Relaxed structures from a DFT study of Y on Zr's site in PbZrO3 (Pbam)

They can include metastable forms and reference structures, such as a clean host or a free molecule. Learned potentials proposed many of the starting structures, and made any amorphous part.

A periodic cell (48 O, 16 Pb, 1 Y and 15 Zr atoms, charge -1), relaxed in HSE06:
80
Lattice="-5.9157 0 8.2202 5.9157 0 8.2202 0 11.8259 0" pbc="T T T"
O -0.199 9.022 1.822
O 0.181 2.632 1.859
Y 1.395 4.447 2.036
Zr -1.429 7.407 2.068
O -0.051 6.04 2.332
O -0.04 11.759 2.425
Pb 1.108 1.486 4.016
O -1.35 1.755 4.111
Pb -1.83 4.502 4.063
Pb 1.822 7.365 4.064
O -1.672 7.788 4.123
O 1.328 10.02 4.111
Pb -1.135 10.389 4.113
O 1.716 4.011 4.21
O -2.918 5.899 5.725
O 2.985 5.904 5.817
O 0.002 11.817 5.818
O 0.014 5.927 6.008
O -2.943 11.798 6.049
O 2.969 11.808 6.046
Zr 1.544 10.364 6.149
Zr -1.542 1.454 6.157
Zr 4.366 1.455 6.16
Zr 1.41 4.44 6.167
Zr -1.412 7.379 6.151
Zr -4.377 10.362 6.165
O 0.157 2.839 6.428
O -2.793 3.053 6.398
O -3.169 8.718 6.391
O 2.777 8.746 6.398
O -0.187 8.997 6.389
O 3.132 3.054 6.49
O -4.075 4.846 8.109
O -1.168 1.126 8.217
O 4.723 1.113 8.208
Pb -4.764 1.508 8.214
Pb 1.172 1.538 8.2
Pb -1.796 4.333 8.182
Pb 4.109 4.349 8.204
O 1.8 4.768 8.231
O -1.776 7.116 8.215
O 4.141 7.104 8.223
Pb -4.137 7.446 8.204
Pb 1.796 7.472 8.2
Pb -1.173 10.273 8.197
Pb 4.734 10.281 8.22
O 1.172 10.64 8.214
O -4.735 10.652 8.221
O -2.678 3.076 9.984
O 3.151 3.08 10.021
O 2.722 8.732 10.047
O 0.223 2.8 10.056
O -3.16 8.727 10.073
O -0.214 9.036 10.066
Zr -1.541 1.445 10.263
Zr 4.363 1.448 10.267
Zr 1.411 4.446 10.274
Zr -1.406 7.378 10.28
Zr -4.386 10.349 10.281
Zr 1.523 10.364 10.273
O -2.997 0.019 10.388
O 0.021 5.926 10.386
O 2.943 11.8 10.402
O 0.005 0.002 10.649
O 2.955 5.909 10.663
O -2.889 5.967 10.73
Pb 1.102 1.466 12.308
O -1.346 1.789 12.33
O 1.644 4.09 12.31
Pb -1.863 4.451 12.304
Pb 1.831 7.388 12.333
O -1.583 7.768 12.343
O 1.317 10.02 12.337
Pb -1.117 10.319 12.333
O 0.019 0.015 14.033
O 0.036 5.953 14.242
Zr 1.411 4.445 14.363
Zr -1.411 7.378 14.375
O 0.158 2.848 14.614
O -0.195 9.021 14.609

A periodic cell (48 O, 16 Pb, 1 Y and 15 Zr atoms, net moment 1 μB), relaxed in HSE06:
80
Lattice="-5.9157 0 8.2202 5.9157 0 8.2202 0 11.8259 0" pbc="T T T"
O 0.247 2.566 1.694
O -0.154 9.006 1.737
Y 1.421 4.43 2.018
Zr -1.409 7.4 2.066
O -0.067 5.991 2.323
O -0.069 11.758 2.462
Pb 1.123 1.421 4.109
O -1.317 1.81 4.102
Pb -1.81 4.496 4.052
Pb 1.814 7.32 4.095
O -1.652 7.791 4.117
O 1.317 10.011 4.113
O 1.708 4.02 4.198
Pb -1.167 10.379 4.166
O -2.937 5.92 5.728
O 2.962 5.939 5.822
O -0.018 11.813 5.803
O -2.963 0 6.031
O 2.899 0.019 5.999
O 0.012 5.92 6.003
Zr 4.323 1.414 6.127
Zr -4.394 10.365 6.129
Zr -1.553 1.465 6.16
Zr 1.416 4.436 6.163
Zr -1.412 7.374 6.155
Zr 1.529 10.333 6.164
O 0.189 2.814 6.418
O -2.763 3.075 6.407
O 3.179 3.082 6.447
O -3.142 8.769 6.431
O 2.813 8.77 6.418
O -0.187 9.003 6.378
O -4.026 4.872 8.115
O -1.176 1.138 8.217
O 4.675 1.077 8.203
Pb -4.928 1.409 8.164
Pb 1.175 1.528 8.207
Pb -1.747 4.347 8.19
Pb 4.133 4.353 8.203
O 1.815 4.743 8.235
O -1.752 7.116 8.217
O 4.137 7.082 8.227
Pb -4.131 7.448 8.217
Pb 1.812 7.43 8.199
Pb 4.668 10.223 8.206
Pb -1.211 10.262 8.202
O 1.167 10.646 8.216
O -4.756 10.896 8.226
O -2.633 3.113 10.01
O 2.745 8.744 10.042
O -3.134 8.783 10.043
O 0.248 2.78 10.063
O 3.201 3.107 10.063
O -0.22 9.05 10.091
Zr -1.548 1.445 10.26
Zr 4.338 1.416 10.301
Zr 1.418 4.439 10.283
Zr -1.404 7.368 10.281
Zr -4.399 10.358 10.316
Zr 1.518 10.35 10.26
O -2.999 0.029 10.426
O 2.905 0.007 10.422
O 0.024 5.919 10.392
O 2.943 5.929 10.67
O -2.91 5.994 10.727
O -0.012 11.821 10.65
Pb 1.113 1.448 12.29
O -1.323 1.822 12.335
O 1.631 4.083 12.327
Pb -1.853 4.422 12.299
Pb 1.835 7.369 12.297
O 1.312 10.025 12.337
Pb -1.153 10.313 12.251
O -1.553 7.774 12.353
O -0.021 0 14.036
O 0.012 5.894 14.266
Zr 1.455 4.458 14.379
Zr -1.394 7.363 14.375
O 0.245 2.756 14.723
O -0.137 8.989 14.709

A periodic cell (48 O, 16 Pb, 1 Y and 15 Zr atoms, charge +1), relaxed in DD-RSH-CAM:
80
Lattice="-5.9157 0 8.2202 5.9157 0 8.2202 0 11.8259 0" pbc="T T T"
O 0.128 2.707 1.834
O -0.329 9.13 1.889
Y 1.387 4.468 2.102
Zr -1.412 7.401 2.108
O 0.082 11.75 2.539
O 0.36 6.462 2.679
Pb 2.012 7.429 3.78
Pb -1.28 10.391 3.924
O -1.315 1.73 4.119
O -1.747 7.746 4.146
Pb 1.116 1.495 4.163
O 1.719 4.005 4.224
O 1.449 9.495 4.15
Pb -1.896 4.413 4.339
O 2.607 6.296 5.551
O -3.03 5.909 5.839
O 0.017 11.744 5.784
O -2.964 11.812 6.039
O 2.902 11.817 5.984
Zr -1.534 1.39 6.15
O -0.184 5.785 6.053
Zr 4.327 1.393 6.173
Zr 1.341 4.482 6.15
Zr -1.419 7.376 6.166
Zr 1.523 10.299 6.171
Zr -4.387 10.389 6.152
O -2.718 3.074 6.286
O 0.213 2.811 6.372
O 3.239 3.159 6.378
O -3.167 8.726 6.371
O -0.134 8.908 6.474
O 2.908 8.873 6.61
O -4.166 4.62 8.137
Pb -4.109 7.537 8.146
O -1.197 1.223 8.214
O 4.719 1.178 8.211
Pb -4.803 1.647 8.177
Pb -1.857 4.246 8.163
Pb 4.102 4.271 8.24
O 1.851 4.722 8.174
O 4.207 7.096 8.242
O -1.789 7.182 8.235
Pb -1.121 10.219 8.199
Pb 4.687 10.249 8.163
O -4.669 10.48 8.244
O 1.201 10.571 8.218
Pb 1.134 1.618 8.269
Pb 1.854 7.495 8.257
O 0.199 2.86 10.046
O 3.087 2.977 9.996
O -2.698 3.066 10.121
O -3.266 8.6 10.14
O 2.744 8.695 10.124
O -0.226 9.049 10.108
Zr -1.305 7.324 10.227
Zr -4.402 10.36 10.237
Zr -1.541 1.406 10.271
Zr 4.392 1.48 10.295
Zr 1.473 4.449 10.278
O 0.112 5.954 10.34
Zr 1.555 10.408 10.269
O -2.914 11.73 10.441
O 3.114 11.668 10.426
O 0.068 0.028 10.552
O 3.098 5.841 10.567
O -2.846 5.975 10.75
Pb -1.115 10.29 12.229
O -1.308 1.753 12.336
O 1.635 4.124 12.32
Pb -1.871 4.237 12.31
Pb 1.857 7.498 12.323
O -1.658 7.851 12.297
O 1.345 10.028 12.325
Pb 1.085 1.574 12.448
O 0.004 11.823 14.124
O -0.182 5.857 14.261
Zr 1.303 4.529 14.373
Zr -1.461 7.445 14.373
O 0.218 2.783 14.527
O -0.169 8.959 14.557

A periodic cell (48 O, 16 Pb, 1 Y and 15 Zr atoms, net moment 1 μB), relaxed in DD-RSH-CAM:
80
Lattice="-5.9157 0 8.2202 5.9157 0 8.2202 0 11.8259 0" pbc="T T T"
O 0.094 2.732 1.786
O -0.321 9.113 1.906
Y 1.399 4.447 2.08
Zr -1.418 7.378 2.081
O 0.05 11.792 2.441
O 0.236 6.317 2.465
Pb 1.914 7.413 3.812
Pb -1.15 10.308 3.962
O -1.314 1.743 4.12
O -1.703 7.759 4.136
O 1.338 9.818 4.118
Pb 1.098 1.523 4.227
O 1.713 4.006 4.229
Pb -1.888 4.419 4.273
O 2.844 6.036 5.73
O -2.972 5.907 5.808
O 0.011 11.787 5.841
O 2.901 0.007 6.014
O -0.092 5.855 6.047
O -2.977 11.816 6.055
Zr -1.551 1.387 6.16
Zr 4.346 1.388 6.169
Zr 1.366 4.487 6.173
Zr -1.423 7.376 6.163
Zr 1.528 10.329 6.158
Zr -4.386 10.367 6.157
O -2.723 3.077 6.313
O 0.225 2.795 6.364
O 3.227 3.12 6.397
O -3.158 8.731 6.373
O -0.163 8.945 6.425
O 2.843 8.81 6.493
O -4.121 4.701 8.124
O -1.182 1.221 8.211
O 4.705 1.168 8.204
Pb -4.814 1.616 8.211
Pb -1.848 4.235 8.187
Pb 4.091 4.241 8.249
O 1.807 4.671 8.209
O -1.784 7.207 8.243
O 4.186 7.16 8.241
Pb -4.113 7.532 8.177
Pb 1.844 7.525 8.206
Pb -1.124 10.21 8.192
Pb 4.737 10.229 8.192
O -4.7 10.492 8.24
O 1.194 10.538 8.226
Pb 1.132 1.604 8.256
O -2.729 3.024 10.018
O 3.097 2.995 10.011
O 0.192 2.848 10.053
O 2.695 8.686 10.121
O -0.26 9.06 10.128
O -3.263 8.635 10.164
Zr -1.534 1.426 10.28
Zr 4.39 1.451 10.296
Zr 1.446 4.444 10.283
Zr -1.332 7.323 10.259
Zr -4.389 10.402 10.262
Zr 1.556 10.412 10.276
O 0.104 5.964 10.371
O -2.9 11.74 10.407
O 3.067 11.702 10.397
O 0.057 0.02 10.573
O 3.054 5.859 10.595
O -2.846 5.963 10.75
Pb -1.111 10.259 12.212
O -1.31 1.76 12.337
O 1.666 4.106 12.319
Pb 1.86 7.48 12.268
O -1.622 7.803 12.321
O 1.321 10.024 12.331
Pb 1.076 1.529 12.435
Pb -1.886 4.352 12.435
O 0.013 0.006 14.107
O -0.093 5.888 14.254
Zr 1.355 4.507 14.373
Zr -1.437 7.412 14.37
O 0.219 2.801 14.55
O -0.171 8.978 14.58

A periodic cell (48 O, 16 Pb, 1 Y and 15 Zr atoms, charge -1), relaxed in DD-RSH-CAM:
80
Lattice="-5.9157 0 8.2202 5.9157 0 8.2202 0 11.8259 0" pbc="T T T"
O 0.196 2.647 1.895
O -0.222 9.031 1.868
Y 1.391 4.471 2.035
Zr -1.429 7.386 2.07
O -0.042 6.044 2.292
O -0.032 11.771 2.376
Pb 1.077 1.556 4.006
Pb 1.871 7.428 4.044
O -1.313 1.738 4.11
Pb -1.884 4.453 4.07
O -1.688 7.768 4.124
O 1.304 10.034 4.112
Pb -1.091 10.334 4.104
O 1.718 4.03 4.202
O -2.927 5.901 5.763
O 2.985 5.899 5.864
O -0.009 11.805 5.882
O 0.011 5.922 6.027
Zr -1.543 1.43 6.148
Zr -1.404 7.349 6.146
Zr 1.548 10.396 6.149
O -2.942 11.801 6.059
O 2.968 11.812 6.06
Zr 4.365 1.425 6.155
Zr 1.404 4.468 6.166
Zr -4.372 10.392 6.161
O 0.186 2.834 6.394
O -2.763 3.058 6.35
O -3.187 8.716 6.36
O 2.757 8.747 6.36
O -0.205 8.992 6.353
O 3.157 3.054 6.451
O -4.081 4.719 8.111
O 4.723 1.226 8.21
O -1.185 1.25 8.219
Pb -4.802 1.578 8.201
Pb 1.132 1.618 8.199
Pb -1.83 4.243 8.176
Pb 4.073 4.265 8.198
O 1.785 4.654 8.231
O -1.771 7.216 8.215
O 4.144 7.228 8.22
Pb -4.095 7.54 8.205
Pb 1.83 7.566 8.191
Pb -1.132 10.195 8.188
Pb 4.767 10.199 8.215
O -4.725 10.543 8.219
O 1.185 10.522 8.216
O -2.67 3.071 10.046
O 0.232 2.805 10.096
O 3.166 3.083 10.058
O -3.184 8.725 10.114
O 2.703 8.73 10.087
O -0.237 9.037 10.111
Zr -1.545 1.413 10.269
Zr 4.356 1.432 10.269
Zr 1.403 4.476 10.274
Zr -1.4 7.349 10.278
Zr -4.385 10.378 10.281
Zr 1.53 10.387 10.275
O -2.988 0.01 10.377
O 0.014 5.924 10.381
O 2.943 11.804 10.39
O 0.01 0.006 10.598
O 2.954 5.904 10.637
O -2.889 5.965 10.705
Pb 1.071 1.529 12.301
O -1.314 1.767 12.332
O 1.664 4.096 12.309
Pb -1.894 4.395 12.295
Pb 1.862 7.453 12.346
O -1.604 7.756 12.341
O 1.295 10.035 12.337
Pb -1.088 10.242 12.337
O 0.02 0.013 14.095
O 0.03 5.941 14.261
Zr 1.405 4.468 14.361
Zr -1.409 7.345 14.377
O 0.184 2.843 14.576
O -0.213 9.016 14.569

A periodic cell (48 O, 16 Pb, 1 Y and 15 Zr atoms, net moment 1 μB), relaxed in DD-RSH-CAM:
80
Lattice="-5.9157 0 8.2202 5.9157 0 8.2202 0 11.8259 0" pbc="T T T"
O 0.243 2.569 1.71
O -0.163 9.011 1.75
Y 1.415 4.442 2.014
Zr -1.397 7.386 2.06
O -0.062 6.002 2.267
O -0.075 11.76 2.453
Pb -1.858 4.44 4.048
Pb 1.085 1.46 4.144
O -1.303 1.791 4.105
Pb 1.888 7.353 4.087
O -1.657 7.767 4.115
O 1.292 10.033 4.112
O 1.716 4.047 4.2
Pb -1.13 10.346 4.176
O -2.944 5.94 5.756
O -0.03 11.811 5.838
O 2.963 5.941 5.872
O -2.976 0.015 6.047
O 2.887 0.017 6.018
O 0.009 5.915 6.039
Zr 4.32 1.384 6.125
Zr -1.402 7.351 6.15
Zr -4.398 10.386 6.126
Zr -1.566 1.453 6.159
Zr 1.419 4.46 6.165
Zr 1.529 10.346 6.161
O -0.209 9.006 6.348
O 0.22 2.806 6.378
O -2.725 3.103 6.357
O 3.196 3.073 6.417
O -3.153 8.789 6.423
O 2.79 8.768 6.391
O -4.003 4.82 8.114
O 4.659 1.122 8.206
O -1.197 1.251 8.217
Pb -4.965 1.405 8.163
Pb 1.132 1.598 8.207
Pb -1.766 4.281 8.193
Pb 4.101 4.28 8.195
O 1.803 4.639 8.239
O -1.735 7.189 8.221
O 4.139 7.177 8.223
Pb -4.085 7.476 8.213
Pb 1.85 7.502 8.184
Pb -1.184 10.189 8.197
Pb 4.701 10.177 8.197
O 1.168 10.548 8.217
O -4.776 10.897 8.227
O 0.269 2.779 10.109
O -2.617 3.124 10.073
O 3.218 3.096 10.096
O 2.721 8.744 10.082
O -3.153 8.787 10.062
O -0.243 9.057 10.138
Zr -1.565 1.423 10.263
Zr 4.339 1.391 10.302
Zr 1.421 4.458 10.282
Zr -1.386 7.341 10.278
Zr -4.406 10.374 10.316
Zr 1.522 10.371 10.26
O -3.007 0.029 10.404
O 2.896 0.01 10.416
O 0.027 5.915 10.384
O -0.018 0.002 10.602
O 2.946 5.927 10.644
O -2.9 6.008 10.702
Pb -1.124 10.248 12.223
Pb 1.082 1.488 12.253
O -1.314 1.799 12.335
O 1.662 4.094 12.326
Pb -1.876 4.354 12.278
Pb 1.886 7.406 12.279
O 1.287 10.054 12.338
O -1.585 7.759 12.355
O -0.025 0.008 14.077
O 0.018 5.895 14.29
Zr 1.461 4.471 14.384
Zr -1.38 7.337 14.381
O 0.262 2.762 14.714
O -0.147 8.988 14.691

A periodic cell (48 O, 16 Pb and 16 Zr atoms), relaxed in DD-RSH-CAM:
80
Lattice="-5.9157 0 8.2202 5.9157 0 8.2202 0 11.8259 0" pbc="T T T"
O 0.19 2.821 1.876
O -0.245 9.031 1.919
Zr 1.397 4.472 2.069
O 0.008 5.92 2.148
Zr -1.409 7.332 2.06
O 0.004 -0.001 2.394
Pb -1.095 10.315 3.972
Pb 1.066 1.52 4.128
O -1.304 1.782 4.112
O 1.638 4.135 4.118
Pb 1.872 7.437 4.116
O -1.671 7.674 4.113
O 1.308 10.046 4.109
Pb -1.881 4.399 4.243
O -0.002 0.007 5.866
O -2.962 5.893 5.871
O 2.937 5.925 5.865
O -0.037 5.896 6.048
O -2.992 0.026 6.063
O 2.943 11.819 6.073
Zr -1.551 1.424 6.165
Zr 4.342 1.417 6.172
Zr 1.391 4.492 6.165
Zr -1.417 7.378 6.163
Zr -4.37 10.39 6.159
Zr 1.525 10.38 6.155
O -2.736 3.103 6.305
O 3.162 3.088 6.342
O 2.743 8.733 6.334
O 0.196 2.834 6.351
O -3.158 8.744 6.367
O -0.184 8.976 6.391
O -1.215 1.308 8.223
O 4.726 1.287 8.222
Pb -4.791 1.651 8.206
Pb 1.119 1.672 8.224
Pb -1.837 4.273 8.235
Pb 4.058 4.29 8.218
O -4.165 4.57 8.223
O 1.75 4.616 8.218
O -1.77 7.191 8.229
O 4.148 7.241 8.223
Pb -4.085 7.568 8.222
Pb 1.82 7.571 8.224
Pb 4.785 10.204 8.198
O -4.729 10.514 8.227
O 1.208 10.501 8.234
Pb -1.12 10.191 8.25
O 0.182 2.843 10.079
O -2.755 3.087 10.132
O 3.124 3.058 10.053
O -3.171 8.738 10.093
O 2.723 8.723 10.148
O -0.232 9.006 10.132
Zr -1.538 1.441 10.288
Zr 4.366 1.469 10.282
Zr 1.414 4.473 10.295
Zr -1.418 7.325 10.282
Zr -4.35 10.395 10.276
Zr 1.562 10.419 10.282
O 0.004 5.918 10.387
O -2.944 11.819 10.385
O 3.008 11.796 10.399
O -2.967 5.912 10.585
O 2.951 5.912 10.569
O 0.004 11.823 10.565
O -1.307 1.779 12.344
O 1.637 4.131 12.338
Pb -1.9 4.348 12.338
Pb 1.877 7.476 12.256
O -1.667 7.698 12.333
O 1.3 10.047 12.336
Pb -1.079 10.257 12.272
Pb 1.074 1.555 12.44
O 0 0.006 14.103
O -0.028 5.906 14.301
Zr 1.39 4.502 14.389
Zr -1.418 7.362 14.384
O 0.225 2.807 14.54
O -0.207 8.999 14.566
